Relaxed structures from a DFT study of GaAs (F-43m) with N on 3.12% of the As sites (6.9×10²⁰ cm⁻³); periodic array of neutral dopants, at the undoped r2SCAN lattice

They can include metastable forms, forms that only their symmetry keeps from distorting, and reference structures, such as a clean host or a free molecule. Many lattices were held, and may come from another functional.

A doped cell (31 As, 32 Ga and 1 N atoms), relaxed in r2SCAN on the undoped crystal's lattice:
64
Lattice="11.336 0 0 0 11.336 0 0 0 11.336" pbc="T T T"
Ga 5.699 0.002 0.031
Ga 11.335 0 0.01
Ga 2.803 2.832 0.031
Ga 8.503 2.834 0.012
Ga -0.001 5.638 0.031
Ga 5.667 5.669 -0.001
Ga 2.835 8.502 -0.001
Ga 8.504 8.533 0.032
As 4.251 4.246 1.422
As 1.414 7.085 1.423
As 7.09 7.085 1.422
As 4.252 9.924 1.423
As 1.348 1.416 1.484
As 7.154 1.416 1.486
As 9.92 4.184 1.485
As 9.918 9.988 1.485
Ga 2.822 0.001 2.834
Ga 5.68 2.833 2.834
Ga 2.803 5.636 2.837
Ga 8.502 5.657 2.835
Ga -0.001 8.514 2.834
Ga 5.699 8.532 2.837
Ga 8.716 0.214 3.048
Ga 11.122 2.62 3.046
As 7.153 9.988 4.249
As 4.251 1.418 4.251
N 9.92 1.417 4.25
As 1.348 4.183 4.251
As 7.152 4.183 4.252
As 4.251 7.085 4.252
As 9.918 7.086 4.251
As 1.349 9.987 4.252
Ga 11.121 0.213 5.454
Ga 8.714 2.62 5.455
Ga 5.679 0.001 5.666
Ga 2.823 2.834 5.668
Ga 5.699 5.638 5.668
Ga 11.334 5.657 5.667
Ga 2.803 8.533 5.667
Ga 8.501 8.514 5.668
As 1.347 1.417 7.015
As 7.152 1.417 7.017
As 9.919 4.183 7.016
As 9.919 9.987 7.017
As 4.252 4.246 7.082
As 1.412 7.085 7.08
As 7.091 7.085 7.081
As 4.251 9.924 7.08
Ga 2.802 0.002 8.47
Ga 8.502 0.001 8.49
Ga 0 2.834 8.49
Ga 5.699 2.831 8.472
Ga 8.505 5.637 8.471
Ga 2.834 5.669 8.503
Ga 5.668 8.502 8.503
Ga 11.334 8.533 8.47
As 4.25 1.416 9.919
As 9.919 1.417 9.918
As 1.412 4.245 9.92
As 7.09 4.246 9.918
As 4.251 7.086 9.918
As 9.919 7.086 9.919
As 1.412 9.924 9.917
As 7.091 9.925 9.92
